Relaxed structures: Ce2SnS5

Biaxial strain was applied to Ce2SnS5 in the (100) plane. Positive strain is tensile. Indices refer to the conventional cell of the ordered crystal (Pbam). The atoms and the rest of the lattice relaxed, so that the only stress is the imposed one.

Ce2SnS5 (Pbam), spin-polarized, relaxed in LDA (VASP):
{"group": "Pbam", "cell": {"a": 7.46, "b": 10.967, "c": 3.962}, "sites": [["Ce", "4h", 0.0651, 0.3308, 0.5], ["S", "2c", 0, 0.5, 0], ["S", "4g", 0.1569, 0.7919, 0], ["S", "4h", 0.1936, 0.078, 0.5], ["Sn", "2a", 0, 0, 0]]}

Ce2SnS5 (Pbam), -0.5% biaxial strain in the (100) plane, spin-polarized, relaxed in LDA (VASP):
{"group": "Pbam", "cell": {"a": 7.491, "b": 10.913, "c": 3.942}, "sites": [["Ce", "4h", 0.0666, 0.3306, 0.5], ["S", "2c", 0, 0.5, 0], ["S", "4g", 0.1561, 0.7916, 0], ["S", "4h", 0.1946, 0.0771, 0.5], ["Sn", "2a", 0, 0, 0]]}

Ce2SnS5 (Pbam), +0.5% biaxial strain in the (100) plane, spin-polarized, relaxed in LDA (VASP):
{"group": "Pbam", "cell": {"a": 7.431, "b": 11.022, "c": 3.982}, "sites": [["Ce", "4h", 0.0636, 0.331, 0.5], ["S", "2c", 0, 0.5, 0], ["S", "4g", 0.1577, 0.7922, 0], ["S", "4h", 0.1926, 0.0789, 0.5], ["Sn", "2a", 0, 0, 0]]}

Ce2SnS5 (Pbam), +1% biaxial strain in the (100) plane, spin-polarized, relaxed in LDA (VASP):
{"group": "Pbam", "cell": {"a": 7.402, "b": 11.077, "c": 4.001}, "sites": [["Ce", "4h", 0.0622, 0.3312, 0.5], ["S", "2c", 0, 0.5, 0], ["S", "4g", 0.1585, 0.7925, 0], ["S", "4h", 0.1915, 0.0798, 0.5], ["Sn", "2a", 0, 0, 0]]}

Ce2SnS5 (Pbam), +1% biaxial strain in the (100) plane, other dimensions held, spin-polarized, relaxed in LDA (VASP):
{"group": "Pbam", "cell": {"a": 7.46, "b": 11.077, "c": 4.001}, "sites": [["Ce", "4h", 0.0608, 0.3308, 0.5], ["S", "2c", 0, 0.5, 0], ["S", "4g", 0.1594, 0.7931, 0], ["S", "4h", 0.1906, 0.0805, 0.5], ["Sn", "2a", 0, 0, 0]]}
